Relaxed structures: Y2Sc2InN5

In Y2Sc2InN5, every Y atom was replaced by Al or La. Each began in the structure of Y2Sc2InN5, and the atoms and the lattice relaxed within its symmetry.

La2Sc2InN5 (C2/m), held on the lattice of Y2Sc2InN5, relaxed in LDA (VASP):
{"group": "C2/m", "cell": {"a": 10.739, "b": 3.282, "c": 8.049, "beta": 118.71}, "sites": [["In", "2c", 0, 0, 0.5], ["La", "4i", 0.2035, 0, 0.3015], ["N", "2a", 0, 0, 0], ["N", "4i", 0.0715, 0.5, 0.3777], ["N", "4i", 0.203, 0, 0.8259], ["Sc", "4i", 0.1049, 0.5, 0.907]]}
